Crystal record: HfNiGe2 (Pmn21)

The starting structure is that of NiSi (Pnma), with half of the Ni replaced by Hf and Si replaced by Ge in one ordered arrangement.

Structure relaxed by PBEsol in the program Quantum ESPRESSO. Relaxed separately: the machine-learned potential SevenNet-0.

Computing times, on virtual CPUs of a shared server
Method | k-points | One run
PBEsol (Quantum ESPRESSO) | 10×7×7 | 2.6 min on 8 CPUs
LAK (VASP) | 10×7×7 | not given
SevenNet-0 | n/a | under 1 s on 1 CPU
One run is the wall time to compute the 8-atom cell from scratch, at fixed geometry with those k-points, plus any analysis of its bands, orbitals and charges, which differs between methods.

The density of states is a broadened average over interpolated bands, and can be 20% or more from the value at the Fermi level itself. The properties listed below are for a state with no moment on Ni.

Property | Method and value
Formation energy (eV/atom) | PBEsol gives −0.429, SevenNet-0 gives −0.436
Volume per atom (Å³) | PBEsol gives 15.64, SevenNet-0 gives 16.29
Density of states at E_F (states/eV per atom) | PBEsol gives 0.38

It has no band gap in PBEsol.

At 0 K, SevenNet-0 finds it unstable against strain.

The crystal is orthorhombic (Pmn21). Its primitive cell in POSCAR format:
HfNiGe2
1.0
0 3.8775 0
0 0 5.974
5.401 0 0
Ni Ge Hf
2 4 2
Direct
0 0.353 0.68
0.5 0.647 0.18
0 0.8293 0.3419
0.5 0.5867 0.6315
0 0.4133 0.1315
0.5 0.1707 0.8419
0.5 0.1448 0.3467
0 0.8552 0.8467